Computed properties of CrFeMg2 (P4/mmm)

CrFeMg2 was built from CrFeZn2 (P4/mmm; itself made from MnZn by substitution) by replacing Zn by Mg.

Method
The geometry is from PBE (VASP, 500 eV cutoff) under symmetry constraints. Single-point runs followed with PBEsol (GPAW).

Computing times, on virtual CPUs of a shared server
Method | k-points | One run
PBE (VASP) | 10×10×6 | not given
PBEsol (GPAW) | 10×10×6 | 3.3 min on 6 CPUs
One run is the wall time to compute the 8-atom cell from scratch, at fixed geometry with those k-points, plus any analysis of its bands, orbitals and charges, which differs between methods.

The cell's proportions changed by 46% as it relaxed. A machine-learned potential finds that this structure, once disturbed, distorts and gains at least 31 meV per atom. The density of states is a broadened average over interpolated bands, and can be 20% or more from the value at the Fermi level itself. Bulk CrFeMg2 was computed with one antiparallel order, which can lower its symmetry. At its relaxed geometry under PBE, the parallel order ends about 80 meV per magnetic atom higher, and no other order was tried.

Structure
The crystal is tetragonal (P4/mmm). Its 8-atom cell in extended XYZ format, in Å:
8
Lattice="0 -3.3409 -3.3409 0 -3.3409 3.3409 -6.0051 0 0" pbc="T T T"
Cr -3.003 0 0
Cr -3.003 -3.341 0
Fe 0 0 0
Fe 0 -3.341 0
Mg -4.588 -1.67 -1.67
Mg -1.417 -1.67 -1.67
Mg -4.588 -1.67 1.67
Mg -1.417 -1.67 1.67

Stability
In PBE it is unstable against its elements.

Properties
Formation energy (eV/atom): PBE gives 0.428
Volume per atom (Å³): PBE gives 16.76
Density of states within 0.4 eV of E_F (states/eV per atom): PBE gives 0.92, PBEsol gives 1.02

It has no band gap in PBE, and the states at the Fermi level are mainly Fe d and Cr d. The machine-learned potential SevenNet-0 has no result, as its cell changes shape by over a third as it relaxes.